Computed properties of TiCrCo4 (F-43m)

The starting structure is that of NbCo2 (Fd-3m), with Nb replaced by equal parts of Ti and Cr in one ordered arrangement.

GPAW relaxed the cell in PBE, with GPAW's PBE PAW data sets, plane waves to 650 eV, Gaussian smearing of 0.1 eV. A copy was also relaxed with the machine-learned potential MACE-MPA-0.

Computing times, on virtual CPUs of a shared server
Method | k-points | One run
PBE (GPAW) | 10×10×10 | 1.8 min on 6 CPUs
MACE-MPA-0 | n/a | under 1 s on 1 CPU
One run is the wall time to compute the 6-atom cell from scratch, at fixed geometry with those k-points, plus any analysis of its bands, orbitals and charges, which differs between methods.

The density of states is a broadened average over interpolated bands, and can be 20% or more from the value at the Fermi level itself. The spins were started parallel, and another order may lie lower.

Property | Method and value
Formation energy (eV/atom) | PBE gives −0.062, MACE-MPA-0 gives −0.054
Spin moment per atom (μB) | PBE gives 1.16
Volume per atom (Å³) | PBE gives 12.16, MACE-MPA-0 gives 12.24
Bulk modulus (GPa) | MACE-MPA-0 gives 182
Density of states at E_F (states/eV per atom) | PBE gives 1.47

It has no band gap in PBE, and the states at the Fermi level are mainly Co d.

At 0 K, MACE-MPA-0 finds no imaginary vibration in a supercell of 48 atoms.

The crystal is cubic, F-43m (No. 216), with a = 6.633 Å. Its sites are Ti 4a (0, 0, 0); Cr 4d (1/4, 1/4, 3/4); Co 16e (0.125, 0.125, 0.375).